Relaxed structures: TiNbCo4

One point defect at a time was put into TiNbCo4: Nb-on-Co antisite; Ti-on-Nb antisite; Co-on-Nb antisite. The perfect cell has 24 atoms. Its lattice was held, and the atoms relaxed.

A neutral Nb-on-Co antisite in TiNbCo4 (F-43m), 24-atom cell, relaxed in PBEsol (VASP):
{"group": "R3m", "cell": {"a": 9.319, "c": 11.414}, "sites": [["Co", "9b", 0.085, 0.17, 0.7939], ["Co", "9b", 0.1672, 0.3344, 0.9584], ["Co", "9b", 0.1712, 0.0856, 0.4559], ["Co", "18c", 0.0008, 0.2494, 0.1241], ["Nb", "3a", 0, 0, 0.2479], ["Nb", "3a", 0, 0, 0.6251], ["Nb", "9b", 0.174, 0.348, 0.5842], ["Ti", "3a", 0, 0, 0.0032], ["Ti", "9b", 0.0131, 0.5065, 0.0006]]}

A neutral Ti-on-Nb antisite in TiNbCo4 (F-43m), 24-atom cell, spin-polarized, relaxed in PBEsol (VASP):
{"group": "P-43m", "cell": {"a": 6.59}, "sites": [["Co", "4e", 0.1244, 0.1244, 0.1244], ["Co", "12i", 0.125, 0.3757, 0.3757], ["Nb", "3d", 0, 0, 0.5], ["Ti", "1b", 0.5, 0.5, 0.5], ["Ti", "4e", 0.2525, 0.2525, 0.7475]]}

A neutral Co-on-Nb antisite in TiNbCo4 (F-43m), 24-atom cell, spin-polarized, relaxed in PBEsol (VASP):
{"group": "P-43m", "cell": {"a": 6.59}, "sites": [["Co", "1b", 0.5, 0.5, 0.5], ["Co", "4e", 0.123, 0.123, 0.123], ["Co", "12i", 0.1246, 0.3739, 0.3739], ["Nb", "3d", 0, 0, 0.5], ["Ti", "4e", 0.2699, 0.2699, 0.7301]]}
